Relaxed structures: MgCdInBi

A uniaxial stress strained MgCdInBi along [001]. Positive strain is tensile. Indices refer to the conventional cell of the ordered crystal (Pmmm). The atoms and the rest of the lattice relaxed, so that the only stress is the imposed one.

MgCdInBi (Pmmm), relaxed in PBEsol (our DFT code):
{"group": "Pmmm", "cell": {"a": 4.326, "b": 4.439, "c": 5.159}, "sites": [["Bi", "1g", 0, 0.5, 0.5], ["Cd", "1f", 0.5, 0.5, 0], ["In", "1a", 0, 0, 0], ["Mg", "1d", 0.5, 0, 0.5]]}

MgCdInBi (Pmmm), relaxed in LDA (VASP):
{"group": "Pmmm", "cell": {"a": 4.28, "b": 4.379, "c": 5.129}, "sites": [["Bi", "1g", 0, 0.5, 0.5], ["Cd", "1f", 0.5, 0.5, 0], ["In", "1a", 0, 0, 0], ["Mg", "1d", 0.5, 0, 0.5]]}

MgCdInBi (Pmmm), relaxed in r2SCAN+SOC (our DFT code):
{"group": "Pmmm", "cell": {"a": 4.327, "b": 4.4, "c": 5.396}, "sites": [["Bi", "1g", 0, 0.5, 0.5], ["Cd", "1f", 0.5, 0.5, 0], ["In", "1a", 0, 0, 0], ["Mg", "1d", 0.5, 0, 0.5]]}

MgCdInBi (Pmmm), relaxed in mBEEF (VASP):
{"group": "Pmmm", "cell": {"a": 4.362, "b": 4.516, "c": 5.053}, "sites": [["Bi", "1g", 0, 0.5, 0.5], ["Cd", "1f", 0.5, 0.5, 0], ["In", "1a", 0, 0, 0], ["Mg", "1d", 0.5, 0, 0.5]]}

MgCdInBi (Pmmm), relaxed in HSE06 (our DFT code):
{"group": "Pmmm", "cell": {"a": 4.354, "b": 4.433, "c": 5.343}, "sites": [["Bi", "1g", 0, 0.5, 0.5], ["Cd", "1f", 0.5, 0.5, 0], ["In", "1a", 0, 0, 0], ["Mg", "1d", 0.5, 0, 0.5]]}

MgCdInBi (Pmmm), relaxed in vdW-DF-C09 (SIESTA):
{"group": "Pmmm", "cell": {"a": 4.37, "b": 4.449, "c": 5.178}, "sites": [["Bi", "1g", 0, 0.5, 0.5], ["Cd", "1f", 0.5, 0.5, 0], ["In", "1a", 0, 0, 0], ["Mg", "1d", 0.5, 0, 0.5]]}

MgCdInBi (Pmmm), -0.8% uniaxial strain along [001], relaxed in r2SCAN (our DFT code):
{"group": "Pmmm", "cell": {"a": 4.343, "b": 4.457, "c": 5.24}, "sites": [["Bi", "1g", 0, 0.5, 0.5], ["Cd", "1f", 0.5, 0.5, 0], ["In", "1a", 0, 0, 0], ["Mg", "1d", 0.5, 0, 0.5]]}

MgCdInBi (Pmmm), -0.8% uniaxial strain along [001], relaxed in PBEsol (our DFT code):
{"group": "Pmmm", "cell": {"a": 4.337, "b": 4.453, "c": 5.117}, "sites": [["Bi", "1g", 0, 0.5, 0.5], ["Cd", "1f", 0.5, 0.5, 0], ["In", "1a", 0, 0, 0], ["Mg", "1d", 0.5, 0, 0.5]]}

MgCdInBi (Pmmm), -0.8% uniaxial strain along [001], relaxed in LDA (VASP):
{"group": "Pmmm", "cell": {"a": 4.287, "b": 4.396, "c": 5.089}, "sites": [["Bi", "1g", 0, 0.5, 0.5], ["Cd", "1f", 0.5, 0.5, 0], ["In", "1a", 0, 0, 0], ["Mg", "1d", 0.5, 0, 0.5]]}

MgCdInBi (Pmmm), -0.8% uniaxial strain along [001], relaxed in r2SCAN+SOC (our DFT code):
{"group": "Pmmm", "cell": {"a": 4.332, "b": 4.417, "c": 5.349}, "sites": [["Bi", "1g", 0, 0.5, 0.5], ["Cd", "1f", 0.5, 0.5, 0], ["In", "1a", 0, 0, 0], ["Mg", "1d", 0.5, 0, 0.5]]}

MgCdInBi (Pmmm), -0.8% uniaxial strain along [001], relaxed in mBEEF (VASP):
{"group": "Pmmm", "cell": {"a": 4.371, "b": 4.546, "c": 5.014}, "sites": [["Bi", "1g", 0, 0.5, 0.5], ["Cd", "1f", 0.5, 0.5, 0], ["In", "1a", 0, 0, 0], ["Mg", "1d", 0.5, 0, 0.5]]}

MgCdInBi (Pmmm), -0.8% uniaxial strain along [001], relaxed in HSE06 (our DFT code):
{"group": "Pmmm", "cell": {"a": 4.363, "b": 4.443, "c": 5.291}, "sites": [["Bi", "1g", 0, 0.5, 0.5], ["Cd", "1f", 0.5, 0.5, 0], ["In", "1a", 0, 0, 0], ["Mg", "1d", 0.5, 0, 0.5]]}

MgCdInBi (Pmmm), -0.8% uniaxial strain along [001], relaxed in vdW-DF-C09 (SIESTA):
{"group": "Pmmm", "cell": {"a": 4.382, "b": 4.461, "c": 5.133}, "sites": [["Bi", "1g", 0, 0.5, 0.5], ["Cd", "1f", 0.5, 0.5, 0], ["In", "1a", 0, 0, 0], ["Mg", "1d", 0.5, 0, 0.5]]}

MgCdInBi (Pmmm), -1.6% uniaxial strain along [001], relaxed in r2SCAN (our DFT code):
{"group": "Pmmm", "cell": {"a": 4.346, "b": 4.475, "c": 5.198}, "sites": [["Bi", "1g", 0, 0.5, 0.5], ["Cd", "1f", 0.5, 0.5, 0], ["In", "1a", 0, 0, 0], ["Mg", "1d", 0.5, 0, 0.5]]}

MgCdInBi (Pmmm), -1.6% uniaxial strain along [001], relaxed in PBEsol (our DFT code):
{"group": "Pmmm", "cell": {"a": 4.352, "b": 4.466, "c": 5.076}, "sites": [["Bi", "1g", 0, 0.5, 0.5], ["Cd", "1f", 0.5, 0.5, 0], ["In", "1a", 0, 0, 0], ["Mg", "1d", 0.5, 0, 0.5]]}

MgCdInBi (Pmmm), -1.6% uniaxial strain along [001], relaxed in LDA (VASP):
{"group": "Pmmm", "cell": {"a": 4.298, "b": 4.412, "c": 5.047}, "sites": [["Bi", "1g", 0, 0.5, 0.5], ["Cd", "1f", 0.5, 0.5, 0], ["In", "1a", 0, 0, 0], ["Mg", "1d", 0.5, 0, 0.5]]}

MgCdInBi (Pmmm), -1.6% uniaxial strain along [001], relaxed in r2SCAN+SOC (our DFT code):
{"group": "Pmmm", "cell": {"a": 4.334, "b": 4.437, "c": 5.306}, "sites": [["Bi", "1g", 0, 0.5, 0.5], ["Cd", "1f", 0.5, 0.5, 0], ["In", "1a", 0, 0, 0], ["Mg", "1d", 0.5, 0, 0.5]]}

MgCdInBi (Pmmm), -1.6% uniaxial strain along [001], relaxed in mBEEF (VASP):
{"group": "Pmmm", "cell": {"a": 4.377, "b": 4.582, "c": 4.974}, "sites": [["Bi", "1g", 0, 0.5, 0.5], ["Cd", "1f", 0.5, 0.5, 0], ["In", "1a", 0, 0, 0], ["Mg", "1d", 0.5, 0, 0.5]]}

MgCdInBi (Pmmm), -1.6% uniaxial strain along [001], relaxed in HSE06 (our DFT code):
{"group": "Pmmm", "cell": {"a": 4.368, "b": 4.456, "c": 5.249}, "sites": [["Bi", "1g", 0, 0.5, 0.5], ["Cd", "1f", 0.5, 0.5, 0], ["In", "1a", 0, 0, 0], ["Mg", "1d", 0.5, 0, 0.5]]}

MgCdInBi (Pmmm), -1.6% uniaxial strain along [001], relaxed in vdW-DF-C09 (SIESTA):
{"group": "Pmmm", "cell": {"a": 4.393, "b": 4.478, "c": 5.091}, "sites": [["Bi", "1g", 0, 0.5, 0.5], ["Cd", "1f", 0.5, 0.5, 0], ["In", "1a", 0, 0, 0], ["Mg", "1d", 0.5, 0, 0.5]]}

MgCdInBi (Pmmm), -2.4% uniaxial strain along [001], relaxed in r2SCAN (our DFT code):
{"group": "Pmmm", "cell": {"a": 4.352, "b": 4.491, "c": 5.156}, "sites": [["Bi", "1g", 0, 0.5, 0.5], ["Cd", "1f", 0.5, 0.5, 0], ["In", "1a", 0, 0, 0], ["Mg", "1d", 0.5, 0, 0.5]]}

MgCdInBi (Pmmm), -2.4% uniaxial strain along [001], relaxed in PBEsol (our DFT code):
{"group": "Pmmm", "cell": {"a": 4.37, "b": 4.482, "c": 5.034}, "sites": [["Bi", "1g", 0, 0.5, 0.5], ["Cd", "1f", 0.5, 0.5, 0], ["In", "1a", 0, 0, 0], ["Mg", "1d", 0.5, 0, 0.5]]}

MgCdInBi (Pmmm), -2.4% uniaxial strain along [001], relaxed in LDA (VASP):
{"group": "Pmmm", "cell": {"a": 4.313, "b": 4.427, "c": 5.006}, "sites": [["Bi", "1g", 0, 0.5, 0.5], ["Cd", "1f", 0.5, 0.5, 0], ["In", "1a", 0, 0, 0], ["Mg", "1d", 0.5, 0, 0.5]]}

MgCdInBi (Pmmm), -2.4% uniaxial strain along [001], relaxed in r2SCAN+SOC (our DFT code):
{"group": "Pmmm", "cell": {"a": 4.337, "b": 4.457, "c": 5.263}, "sites": [["Bi", "1g", 0, 0.5, 0.5], ["Cd", "1f", 0.5, 0.5, 0], ["In", "1a", 0, 0, 0], ["Mg", "1d", 0.5, 0, 0.5]]}

MgCdInBi (Pmmm), -2.4% uniaxial strain along [001], relaxed in mBEEF (VASP):
{"group": "Pmmm", "cell": {"a": 4.376, "b": 4.628, "c": 4.933}, "sites": [["Bi", "1g", 0, 0.5, 0.5], ["Cd", "1f", 0.5, 0.5, 0], ["In", "1a", 0, 0, 0], ["Mg", "1d", 0.5, 0, 0.5]]}

MgCdInBi (Pmmm), -2.4% uniaxial strain along [001], relaxed in HSE06 (our DFT code):
{"group": "Pmmm", "cell": {"a": 4.379, "b": 4.468, "c": 5.206}, "sites": [["Bi", "1g", 0, 0.5, 0.5], ["Cd", "1f", 0.5, 0.5, 0], ["In", "1a", 0, 0, 0], ["Mg", "1d", 0.5, 0, 0.5]]}

MgCdInBi (Pmmm), -2.4% uniaxial strain along [001], relaxed in vdW-DF-C09 (SIESTA):
{"group": "Pmmm", "cell": {"a": 4.403, "b": 4.5, "c": 5.05}, "sites": [["Bi", "1g", 0, 0.5, 0.5], ["Cd", "1f", 0.5, 0.5, 0], ["In", "1a", 0, 0, 0], ["Mg", "1d", 0.5, 0, 0.5]]}

MgCdInBi (Pmmm), -2.4% uniaxial strain along [001], other dimensions held, relaxed in r2SCAN (our DFT code):
{"group": "Pmmm", "cell": {"a": 4.342, "b": 4.438, "c": 5.156}, "sites": [["Bi", "1g", 0, 0.5, 0.5], ["Cd", "1f", 0.5, 0.5, 0], ["In", "1a", 0, 0, 0], ["Mg", "1d", 0.5, 0, 0.5]]}

MgCdInBi (Pmmm), -2.4% uniaxial strain along [001], other dimensions held, relaxed in PBEsol (our DFT code):
{"group": "Pmmm", "cell": {"a": 4.327, "b": 4.439, "c": 5.034}, "sites": [["Bi", "1g", 0, 0.5, 0.5], ["Cd", "1f", 0.5, 0.5, 0], ["In", "1a", 0, 0, 0], ["Mg", "1d", 0.5, 0, 0.5]]}

MgCdInBi (Pmmm), -2.4% uniaxial strain along [001], other dimensions held, relaxed in LDA (VASP):
{"group": "Pmmm", "cell": {"a": 4.28, "b": 4.38, "c": 5.006}, "sites": [["Bi", "1g", 0, 0.5, 0.5], ["Cd", "1f", 0.5, 0.5, 0], ["In", "1a", 0, 0, 0], ["Mg", "1d", 0.5, 0, 0.5]]}

MgCdInBi (Pmmm), -2.4% uniaxial strain along [001], other dimensions held, relaxed in r2SCAN+SOC (our DFT code):
{"group": "Pmmm", "cell": {"a": 4.33, "b": 4.397, "c": 5.263}, "sites": [["Bi", "1g", 0, 0.5, 0.5], ["Cd", "1f", 0.5, 0.5, 0], ["In", "1a", 0, 0, 0], ["Mg", "1d", 0.5, 0, 0.5]]}

MgCdInBi (Pmmm), -2.4% uniaxial strain along [001], other dimensions held, relaxed in mBEEF (VASP):
{"group": "Pmmm", "cell": {"a": 4.361, "b": 4.515, "c": 4.933}, "sites": [["Bi", "1g", 0, 0.5, 0.5], ["Cd", "1f", 0.5, 0.5, 0], ["In", "1a", 0, 0, 0], ["Mg", "1d", 0.5, 0, 0.5]]}

MgCdInBi (Pmmm), -2.4% uniaxial strain along [001], other dimensions held, relaxed in HSE06 (our DFT code):
{"group": "Pmmm", "cell": {"a": 4.36, "b": 4.429, "c": 5.206}, "sites": [["Bi", "1g", 0, 0.5, 0.5], ["Cd", "1f", 0.5, 0.5, 0], ["In", "1a", 0, 0, 0], ["Mg", "1d", 0.5, 0, 0.5]]}

MgCdInBi (Pmmm), -2.4% uniaxial strain along [001], other dimensions held, relaxed in vdW-DF-C09 (SIESTA):
{"group": "Pmmm", "cell": {"a": 4.373, "b": 4.447, "c": 5.05}, "sites": [["Bi", "1g", 0, 0.5, 0.5], ["Cd", "1f", 0.5, 0.5, 0], ["In", "1a", 0, 0, 0], ["Mg", "1d", 0.5, 0, 0.5]]}
